Ga7N3As4 (R3m)

This crystal was modelled from Ga7P3As4 (R3m; itself made from GaAs by substitution) by replacing P by N.

We optimised the atoms and lattice with plane-wave r2SCAN in our DFT code, keeping the symmetry. For comparison we relaxed it with PBEsol (our DFT code) and the machine-learned potential MACE-MPA-0.

Computing times, on virtual CPUs of a shared AMD EPYC server
Method | k-points | One run
r2SCAN (our DFT code) | 10×10×10 | 5 min on 4 CPUs
r2SCAN (VASP) | 10×10×10 | not given
PBEsol (our DFT code) | 10×10×10 | 2.3 min on 2 CPUs
r2SCAN+SOC (our DFT code) | 10×10×10 | 7.4 min on 8 CPUs
TASK (VASP) | 10×10×10 | not given
HSE06 (our DFT code) | 6×6×6 | 1.9 min on 12 CPUs
MACE-MPA-0 | n/a | under 1 s on 1 CPU
One run is the wall time to compute the 14-atom cell from scratch, at fixed geometry with those k-points, plus any analysis of its bands, orbitals and charges, which differs between methods.

The density of states is a broadened average over interpolated bands, and can be 20% or more from the value at the Fermi level itself.

Method | Formation energy (eV/atom) | Volume per atom (Å³) | Bulk modulus (GPa) | Density of states within 0.4 eV of E_F (states/eV per atom)
r2SCAN | −0.190 | 17.57 | n/a | 0.06
PBEsol | −0.108 | 17.48 | n/a | 0.08
MACE-MPA-0 | −0.135 | 18.25 | 80 | n/a

It has no band gap in r2SCAN.

At 0 K, MACE-MPA-0 finds no imaginary vibration in a supercell of 56 atoms.

The crystal is trigonal (R3m). Its primitive cell in extended XYZ format, in Å:
14
Lattice="1.8347 3.1778 0 -1.8347 3.1778 0 0 -2.1185 21.09" pbc="T T T"
N 0 2.119 12.281
N 0 4.237 9.811
N 0 0 7.348
Ga 0 4.237 21.072
Ga 0 0 17.649
Ga 0 2.119 14.213
Ga 0 4.237 11.737
Ga 0 0 9.283
Ga 0 2.119 6.836
Ga 0 4.237 3.403
As 0 4.237 18.656
As 0 0 15.248
As 0 2.119 4.387
As 0 4.237 0.978